Monoclinic MgMnGeO5 from first principles

The starting structure is that of CaTiGeO5 (C2/c), with Ti replaced by Mn, and Ca replaced by Mg.

VASP relaxed the atoms and the lattice in PBE+U, with PBE PAW potentials (O, Mg, Mn_pv, Ge_d), a 520 eV cutoff, Gaussian smearing of 0.05 eV, U = 3.9 eV on Mn d and 5×5×4 k-points along the computed cell's own vectors. r2SCAN was run once at that geometry, with no U, from the same starting spins. The spins are collinear and spin–orbit coupling is left out, so no moment has an orbital part. An atom's moment is the part within a sphere round it, so the atoms' moments needn't add up to the cell's. In a test, such moments on V to Ni lay typically 0.2 to 0.4 μB from measured ordered moments. In a test, a search of spin orders like the one below ended with antiparallel spins for three in four known antiferromagnets, and with parallel ones for seven in eight ferromagnets.

Computing times, on virtual CPUs of a shared Intel Xeon server
Method | k-points | Work | Runs | Total CPU time
PBE+U (VASP) | 5×5×4 | 1 cell of 16 atoms, relaxed | 3 | 48 min
r2SCAN (VASP) | 5×5×4 | 1 cell of 16 atoms, fixed geometry | 1 | 45 min
A total includes any relaxation, mostly from another method's geometry, and further runs for band edges, spin states, other properties or references, whose cells and meshes can differ.

A machine-learned potential finds that the relaxed structure, once disturbed, distorts and gains about 50 meV per atom or more. The PBE+U formation energy is against the pure elements, each relaxed by the same method but with no U on Mn. It includes the fitted corrections of Wang et al. (2021) that the Materials Project uses: −0.687 eV for each O and −1.668 eV for each Mn. In a test on known compounds, such values lay typically 0.05 eV per atom from measured enthalpies, and over 0.18 in one case of ten. It doesn't show whether the crystal is stable against other compounds.

Net spin moment of the 16-atom cell: PBE+U gives 6.00 μB, r2SCAN gives 5.99 μB
Formation energy: PBE+U gives −2.190 eV/atom
Volume: PBE+U gives 10.98 Å³ per atom

In PBE+U the state given has parallel spins, and a gap at the computed k-points. Its spins started with sizes of 5 μB on Mn. The crystal was first relaxed from a start with parallel spins, and one other pattern of signs was then tried at that geometry. The first state is the one given. The other had antiparallel spins that cancel, and lay 13 meV per atom of Mn above it. An order that wasn't tried may lie lower. The relaxation kept the symmetry of the atoms and their starting spins. Any distortions of under 0.02 Å were then averaged out.

The crystal is monoclinic (C2/c). Its 16-atom cell in POSCAR format:
MgMnGeO5
1.0
3.1836 -4.2985 -0.0411
3.1836 4.2985 -0.0411
-2.8383 0 6.4544
O Mg Mn Ge
10 2 2 2
Direct
0.5882 0.4118 0.25
0.4118 0.5882 0.75
0.2336 0.1326 0.4339
0.8674 0.7664 0.0661
0.7664 0.8674 0.5661
0.1326 0.2336 0.9339
0.568 0.1687 0.8775
0.8313 0.432 0.6225
0.432 0.8313 0.1225
0.1687 0.568 0.3775
0.1734 0.8266 0.75
0.8266 0.1734 0.25
0.5 0.5 0
0.5 0.5 0.5
0.1845 0.8155 0.25
0.8155 0.1845 0.75

Spin moments in μB, in the same order of atoms:
PBE+U: −0.06 −0.06 −0.03 −0.03 −0.03 −0.03 −0.04 −0.04 −0.04 −0.04 0.01 0.01 3.13 3.13 0.01 0.01
r2SCAN: 0.03 0.03 0.00 0.00 0.00 0.00 −0.01 −0.01 −0.01 −0.01 0.01 0.01 2.90 2.90 0.01 0.01